BaIn6Si2 (P4/mmm)

This crystal was derived from BaIn6Ga2 (P4/mmm) by replacing Ga by Al, then replacing Al by Si.

How was it computed?
We optimised the atoms and lattice with plane-wave r2SCAN in our DFT code, keeping the symmetry. For comparison we relaxed it with the hybrid HSE06 (our DFT code), PBEsol (our DFT code) and the machine-learned potential PET-OMAD-S.

Computing times, on virtual CPUs of a shared AMD EPYC server
Method | k-points | One run
r2SCAN (our DFT code) | 6×6×3 | 37 s on 1 CPU
r2SCAN (VASP) | 6×6×3 | not given
PBEsol (our DFT code) | 6×6×3 | 22 s on 1 CPU
r2SCAN+SOC (our DFT code) | 6×6×3 | 67 s on 1 CPU
HSE03+SOC (our DFT code) | 6×6×3 | 2.5 min on 12 CPUs
HSE06 (our DFT code) | 6×6×3 | 55 s on 4 CPUs
PET-OMAD-S | n/a | under 1 s on 1 CPU
One run is the wall time to compute the 9-atom cell from scratch, at fixed geometry with those k-points, plus any analysis of its bands, orbitals and charges, which differs between methods.

HSE06 tends to make a metal's bands too wide and its moments too large, so a GGA is often nearer to measurement. The density of states is a broadened average over interpolated bands, and can be 20% or more from the value at the Fermi level itself.

What does the calculation predict?
Property | Method and value
Formation energy (eV/atom) | r2SCAN gives −0.100, HSE06 gives −0.072, PBEsol gives −0.105, PET-OMAD-S gives −0.102
Volume per atom (Å³) | r2SCAN gives 26.01, HSE06 gives 26.13, PBEsol gives 25.15, PET-OMAD-S gives 25.28
Bulk modulus (GPa) | HSE06 gives 43, PET-OMAD-S gives 43
Density of states at E_F (states/eV per atom) | r2SCAN gives 0.46, HSE06 gives 0.43, PBEsol gives 0.48
Highest phonon at Γ (cm⁻¹) | HSE06 gives 394, PBEsol gives 389, PET-OMAD-S gives 349

It has no band gap in r2SCAN, and the states at the Fermi level are mainly In p and In s. It has none in HSE03+SOC or HSE06 either.

What is known of its stability?
At 0 K, PBEsol finds almost no stiffness against one strain.

Where are the atoms?
The crystal is tetragonal (P4/mmm). Its primitive cell in POSCAR format:
BaIn6Si2
1.0
4.6994 0 0
0 4.6994 0
0 0 10.5992
Si In Ba
2 6 1
Direct
0.5 0.5 0.1091
0.5 0.5 0.8909
0 0 0.5
0.5 0.5 0.5
0 0.5 0.2747
0 0.5 0.7253
0.5 0 0.2747
0.5 0 0.7253
0 0 0